Relaxed structures: Pb2CdZnSe4

In Pb2CdZnSe4, every Cd atom was replaced by Mg, Sn or Hg. Each began in the structure of Pb2CdZnSe4, and the atoms and the lattice relaxed within its symmetry.

Pb2CdZnSe4 (Pm), unstable to distortion according to a learned potential, relaxed in r2SCAN:
{"group": "Pm", "cell": {"a": 6.607, "b": 4.185, "c": 9.153, "beta": 91.38}, "sites": [["Cd", "1b", 0.5129, 0.5, 0.1451], ["Pb", "1a", 0.0397, 0, 0.3179], ["Pb", "1a", 0.5123, 0, 0.6747], ["Se", "1a", 0.0877, 0, 0.7235], ["Se", "1a", 0.614, 0, 0.3051], ["Se", "1b", 0.1067, 0.5, 0.1143], ["Se", "1b", 0.6244, 0.5, 0.8691], ["Zn", "1b", 0.9988, 0.5, 0.8504]]}

Pb2MgZnSe4 (Pm), relaxed in PBEsol:
{"group": "Pm", "cell": {"a": 6.404, "b": 4.164, "c": 8.941, "beta": 90.43}, "sites": [["Mg", "1b", 0.5151, 0.5, 0.15], ["Pb", "1a", 0.0396, 0, 0.3236], ["Pb", "1a", 0.528, 0, 0.6712], ["Se", "1a", 0.0858, 0, 0.7131], ["Se", "1a", 0.5962, 0, 0.3053], ["Se", "1b", 0.1111, 0.5, 0.1151], ["Se", "1b", 0.6196, 0.5, 0.8738], ["Zn", "1b", 0.0011, 0.5, 0.8478]]}

Pb2SnZnSe4 (Pm), unstable to distortion according to a learned potential, relaxed in PBEsol:
{"group": "Pm", "cell": {"a": 6.09, "b": 4.229, "c": 9.686, "beta": 91.52}, "sites": [["Pb", "1a", 0.0511, 0, 0.6829], ["Pb", "1a", 0.5678, 0, 0.3367], ["Se", "1a", 0.0993, 0, 0.2761], ["Se", "1a", 0.5546, 0, 0.6647], ["Se", "1b", 0.0686, 0.5, 0.882], ["Se", "1b", 0.599, 0.5, 0.1469], ["Sn", "1b", 0.5533, 0.5, 0.8524], ["Zn", "1b", 0.0029, 0.5, 0.1583]]}

Pb2HgZnSe4 (Pm), unstable to distortion according to a learned potential, relaxed in PBEsol:
{"group": "Pm", "cell": {"a": 6.542, "b": 4.174, "c": 8.971, "beta": 90.78}, "sites": [["Hg", "1b", 0.5079, 0.5, 0.1531], ["Pb", "1a", 0.0445, 0, 0.3194], ["Pb", "1a", 0.519, 0, 0.6735], ["Se", "1a", 0.0861, 0, 0.7119], ["Se", "1a", 0.6126, 0, 0.3166], ["Se", "1b", 0.1013, 0.5, 0.1109], ["Se", "1b", 0.6256, 0.5, 0.8716], ["Zn", "1b", 0.9995, 0.5, 0.8429]]}

Pb2HgZnSe4 (Pm), unstable to distortion according to a learned potential, relaxed in HSE06:
{"group": "Pm", "cell": {"a": 6.657, "b": 4.214, "c": 9.199, "beta": 90.43}, "sites": [["Hg", "1b", 0.5095, 0.5, 0.1473], ["Pb", "1a", 0.0347, 0, 0.3128], ["Pb", "1a", 0.5154, 0, 0.6791], ["Se", "1a", 0.0943, 0, 0.7235], ["Se", "1a", 0.6117, 0, 0.3048], ["Se", "1b", 0.1039, 0.5, 0.1135], ["Se", "1b", 0.6261, 0.5, 0.8696], ["Zn", "1b", 0.0011, 0.5, 0.8493]]}

Pb2MgZnSe4 (Pm), held on the lattice of Pb2CdZnSe4, relaxed in r2SCAN:
{"group": "Pm", "cell": {"a": 6.607, "b": 4.185, "c": 9.154, "beta": 91.38}, "sites": [["Mg", "1b", 0.5128, 0.5, 0.143], ["Pb", "1a", 0.0328, 0, 0.3172], ["Pb", "1a", 0.5133, 0, 0.6779], ["Se", "1a", 0.0892, 0, 0.7272], ["Se", "1a", 0.6075, 0, 0.2898], ["Se", "1b", 0.1179, 0.5, 0.1165], ["Se", "1b", 0.6238, 0.5, 0.8736], ["Zn", "1b", 0.9994, 0.5, 0.8549]]}

Pb2MgZnSe4 (Pm), held on the lattice of Pb2CdZnSe4, relaxed in PBEsol:
{"group": "Pm", "cell": {"a": 6.511, "b": 4.174, "c": 8.963, "beta": 90.97}, "sites": [["Mg", "1b", 0.514, 0.5, 0.1486], ["Pb", "1a", 0.0366, 0, 0.3217], ["Pb", "1a", 0.5204, 0, 0.673], ["Se", "1a", 0.0861, 0, 0.7163], ["Se", "1a", 0.6016, 0, 0.3025], ["Se", "1b", 0.1149, 0.5, 0.1153], ["Se", "1b", 0.6232, 0.5, 0.8735], ["Zn", "1b", 0, 0.5, 0.8491]]}

Pb2MgZnSe4 (Pm), held on the lattice of Pb2CdZnSe4, relaxed in HSE06:
{"group": "Pm", "cell": {"a": 6.629, "b": 4.215, "c": 9.192, "beta": 90.53}, "sites": [["Mg", "1b", 0.5107, 0.5, 0.1427], ["Pb", "1a", 0.0257, 0, 0.3141], ["Pb", "1a", 0.5173, 0, 0.6813], ["Se", "1a", 0.0956, 0, 0.7281], ["Se", "1a", 0.6028, 0, 0.2874], ["Se", "1b", 0.1163, 0.5, 0.1175], ["Se", "1b", 0.6254, 0.5, 0.8735], ["Zn", "1b", 0.0028, 0.5, 0.8554]]}
